Relaxed structures: AlAs

In AlAs, every As atom was replaced by P or Sb. Each began in the structure of AlAs, and the atoms and the lattice relaxed within its symmetry.

AlAs (P42/mnm), relaxed in sX-LDA (VASP):
{"group": "P4_2/mnm", "cell": {"a": 6.792, "c": 3.973}, "sites": [["Al", "4f", 0.1728, 0.1728, 0], ["As", "4g", 0.1862, 0.8138, 0]]}

AlP (P42/mnm), relaxed in sX-LDA (VASP):
{"group": "P4_2/mnm", "cell": {"a": 6.577, "c": 3.857}, "sites": [["Al", "4f", 0.1728, 0.1728, 0], ["P", "4g", 0.1865, 0.8135, 0]]}

AlSb (P42/mnm), relaxed in LDA (VASP):
{"group": "P4_2/mnm", "cell": {"a": 7.462, "c": 4.351}, "sites": [["Al", "4f", 0.1724, 0.1724, 0], ["Sb", "4g", 0.1857, 0.8143, 0]]}

AlSb (P42/mnm), relaxed in sX-LDA (VASP):
{"group": "P4_2/mnm", "cell": {"a": 7.394, "c": 4.306}, "sites": [["Al", "4f", 0.1728, 0.1728, 0], ["Sb", "4g", 0.1854, 0.8146, 0]]}

AlP (P42/mnm), held on the lattice of AlAs, relaxed in HSE06 (our DFT code):
{"group": "P4_2/mnm", "cell": {"a": 6.906, "c": 4.036}, "sites": [["Al", "4f", 0.1733, 0.1733, 0], ["P", "4g", 0.184, 0.816, 0]]}

AlP (P42/mnm), held on the lattice of AlAs, relaxed in PBEsol (our DFT code):
{"group": "P4_2/mnm", "cell": {"a": 6.892, "c": 4.035}, "sites": [["Al", "4f", 0.1731, 0.1731, 0], ["P", "4g", 0.1844, 0.8156, 0]]}

AlP (P42/mnm), held on the lattice of AlAs, relaxed in r2SCAN (our DFT code):
{"group": "P4_2/mnm", "cell": {"a": 6.892, "c": 4.035}, "sites": [["Al", "4f", 0.1729, 0.1729, 0], ["P", "4g", 0.1848, 0.8152, 0]]}

AlP (P42/mnm), held on the lattice of AlAs, relaxed in LDA (VASP):
{"group": "P4_2/mnm", "cell": {"a": 6.854, "c": 4.014}, "sites": [["Al", "4f", 0.1732, 0.1732, 0], ["P", "4g", 0.1845, 0.8155, 0]]}

AlP (P42/mnm), held on the lattice of AlAs, relaxed in SCAN+rVV10 (VASP):
{"group": "P4_2/mnm", "cell": {"a": 6.873, "c": 4.028}, "sites": [["Al", "4f", 0.1739, 0.1739, 0], ["P", "4g", 0.1836, 0.8164, 0]]}

AlP (P42/mnm), held on the lattice of AlAs, relaxed in sX-LDA (VASP):
{"group": "P4_2/mnm", "cell": {"a": 6.792, "c": 3.973}, "sites": [["Al", "4f", 0.1735, 0.1735, 0], ["P", "4g", 0.1844, 0.8156, 0]]}
